Relaxed structures: SnTe

Biaxial strain was applied to SnTe in the (100) plane. Positive strain is tensile. The atoms and the rest of the lattice relaxed, so that the only stress is the imposed one.

SnTe (Pnma), +0.8% biaxial strain in the (100) plane, relaxed in r2SCAN+rVV10 (VASP):
{"group": "Pnma", "cell": {"a": 12.222, "b": 4.461, "c": 4.815}, "sites": [["Sn", "4c", 0.1187, 0.25, 0.098], ["Te", "4c", 0.1424, 0.75, 0.508]]}

SnTe (Pnma), +0.8% biaxial strain in the (100) plane, relaxed in rev-vdW-DF2 (VASP):
{"group": "Pnma", "cell": {"a": 12.274, "b": 4.53, "c": 4.687}, "sites": [["Sn", "4c", 0.1206, 0.25, 0.0859], ["Te", "4c", 0.1385, 0.75, 0.5182]]}

SnTe (Pnma), +1.6% biaxial strain in the (100) plane, relaxed in r2SCAN+rVV10 (VASP):
{"group": "Pnma", "cell": {"a": 12.183, "b": 4.497, "c": 4.853}, "sites": [["Sn", "4c", 0.1183, 0.25, 0.1009], ["Te", "4c", 0.1424, 0.75, 0.505]]}

SnTe (Pnma), +1.6% biaxial strain in the (100) plane, relaxed in rev-vdW-DF2 (VASP):
{"group": "Pnma", "cell": {"a": 12.242, "b": 4.566, "c": 4.724}, "sites": [["Sn", "4c", 0.1202, 0.25, 0.0905], ["Te", "4c", 0.1385, 0.75, 0.5161]]}

SnTe (Pnma), +2.4% biaxial strain in the (100) plane, relaxed in r2SCAN+rVV10 (VASP):
{"group": "Pnma", "cell": {"a": 12.144, "b": 4.532, "c": 4.891}, "sites": [["Sn", "4c", 0.1179, 0.25, 0.1041], ["Te", "4c", 0.1424, 0.75, 0.5025]]}

SnTe (Pnma), +2.4% biaxial strain in the (100) plane, relaxed in rev-vdW-DF2 (VASP):
{"group": "Pnma", "cell": {"a": 12.211, "b": 4.602, "c": 4.761}, "sites": [["Sn", "4c", 0.1198, 0.25, 0.0945], ["Te", "4c", 0.1387, 0.75, 0.5131]]}

SnTe (Pnma), +2.4% biaxial strain in the (100) plane, other dimensions held, relaxed in r2SCAN+rVV10 (VASP):
{"group": "Pnma", "cell": {"a": 12.256, "b": 4.532, "c": 4.891}, "sites": [["Sn", "4c", 0.1198, 0.25, 0.1042], ["Te", "4c", 0.1426, 0.75, 0.504]]}

SnTe (Pnma), +2.4% biaxial strain in the (100) plane, other dimensions held, relaxed in rev-vdW-DF2 (VASP):
{"group": "Pnma", "cell": {"a": 12.304, "b": 4.602, "c": 4.761}, "sites": [["Sn", "4c", 0.1216, 0.25, 0.0957], ["Te", "4c", 0.1385, 0.75, 0.516]]}
